Computed properties of LiLuNiPb (F-43m)

LiLuNiPb was derived from LiScNiSi (F-43m) by replacing Sc by Lu, then replacing Si by Pb.

We optimised the atoms and lattice with plane-wave r2SCAN in our DFT code, keeping the symmetry. For comparison we relaxed it with the hybrid HSE06 (our DFT code), PBEsol (our DFT code) and the machine-learned potential PET-OMat-S.

Computing times, on virtual CPUs of a shared AMD EPYC server
Method | k-points | One run
r2SCAN (our DFT code) | 8×8×8 | 30 s on 1 CPU
r2SCAN (VASP) | 8×8×8 | not given
PBEsol (our DFT code) | 8×8×8 | 19 s on 1 CPU
LAK (VASP) | 8×8×8 | not given
HSE06 (our DFT code) | 8×8×8 | 78 s on 4 CPUs
HISS (our DFT code) | 4×4×4 | 43 s on 1 CPU
PET-OMat-S | n/a | under 1 s on 1 CPU
One run is the wall time to compute the 4-atom cell from scratch, at fixed geometry with those k-points, plus any analysis of its bands, orbitals and charges, which differs between methods. Semilocal runs correct the energies, forces and stresses of HISS (our DFT code) for a coarse k-mesh, and a single run's time leaves them out.

The properties listed below are for a state with no moment on Ni. Spin-orbit coupling is left out of the properties listed below, though the crystal holds Pb.

Cubic, F-43m (No. 216), with a = 6.511 Å
Li 4a (0, 0, 0)
Pb 4d (1/4, 1/4, 3/4)
Lu 4c (1/4, 1/4, 1/4)
Ni 4b (0, 0, 1/2)

At 0 K, PBEsol finds no imaginary vibration at the zone centre.

Band gap (eV): r2SCAN gives 0.39, HSE06 gives 0.39, PBEsol gives 0.35
Formation energy (eV/atom): r2SCAN gives −0.431, HSE06 gives −0.480, PBEsol gives −0.413, PET-OMat-S gives −0.384
Volume per atom (Å³): r2SCAN gives 17.25, HSE06 gives 17.37, PBEsol gives 16.91, PET-OMat-S gives 17.61
Bulk modulus (GPa): PBEsol gives 86, PET-OMat-S gives 78
Harmonic-mean electron mass (m_e): r2SCAN gives 0.615, HSE06 gives 0.459, PBEsol gives 0.656
Harmonic-mean hole mass (m_e): r2SCAN gives 0.22, HSE06 gives 0.18, PBEsol gives 0.24
Shear modulus (GPa): PBEsol gives 56, PET-OMat-S gives 49
Debye temperature from elasticity (K): PBEsol gives 291, PET-OMat-S gives 273
Highest TO phonon at Γ (cm⁻¹): PBEsol gives 365, PET-OMat-S gives 349

In r2SCAN the gap is indirect; the valence edge is mainly Lu d; the conduction edge is mainly Ni d and Lu d.